Monoclinic Gd2Mo2O7 from first principles

This crystal was derived from Gd2Ti2O7 (C2/m) by replacing Ti by Mo.

Structure relaxed by PBEsol in the program VASP. Relaxed separately: the machine-learned potential CHGNet 0.3.0.

Computing times, on virtual CPUs of a shared Intel Xeon server
Method | k-points | One run
PBEsol (VASP) | 6×6×6 | not given
r2SCAN (VASP) | 6×6×6 | not given
HSE06 (VASP) | 3×3×4 | not given
CHGNet 0.3.0 | n/a | under 1 s on 1 CPU
PBEsol+DMFT (w2dynamics) | 6×6×6 | 14 min on 8 CPUs
One run is the wall time to compute the 11-atom cell from scratch, at fixed geometry with those k-points, plus any analysis of its bands, orbitals and charges, which differs between methods. DMFT's k-points and times are for primitive cells, which can have fewer atoms, and one run covers its bands and all the iterations of its loop.

PBEsol often misses the gap of magnetic compounds like this one. PBEsol: Without U the 4f levels lie too near the Fermi level. The spins were started parallel, and another order may lie lower.

Property | PBEsol | CHGNet 0.3.0
Formation energy (eV/atom) | −2.560 | n/a
Spin moment per atom (μB) | 1.26 | n/a
Volume per atom (Å³) | 15.53 | 16.64

It has no band gap in PBEsol. Dynamical mean-field theory (PBEsol+DMFT in w2dynamics; U = 3.7 eV and J = 0.53 eV on Mo d; a static U of 8 eV on O p; no 4f states) describes the paramagnet at 600 K. Such results depend on U and J, and some true Mott insulators stay metals. The paramagnet is a semimetal, or has a gap too narrow to survive at this temperature. It has no large unscreened d moment.

A sample of this composition has been made, with a cell that fits Fd-3m (Hodges et al., 2003).

At 0 K, CHGNet 0.3.0 finds it unstable against strain.

data_Gd2Mo2O7
_symmetry_space_group_name_H-M 'C2/m'
_symmetry_Int_Tables_number 12
_cell_length_a 6.584
_cell_length_b 9.754
_cell_length_c 5.376
_cell_angle_alpha 90
_cell_angle_beta 98.27
_cell_angle_gamma 90
loop_
_atom_site_label
_atom_site_fract_x
_atom_site_fract_y
_atom_site_fract_z
O1 0 0 0.5
O2 0.5737 0 0.2748
O3 0.2181 0.1659 0.2107
Mo1 0.2567 0 0.3975
Gd1 0 0.3137 0

Gd has 6 O at 2.23 to 2.35 Å; Mo has 5 O at 1.85 to 2.28 Å.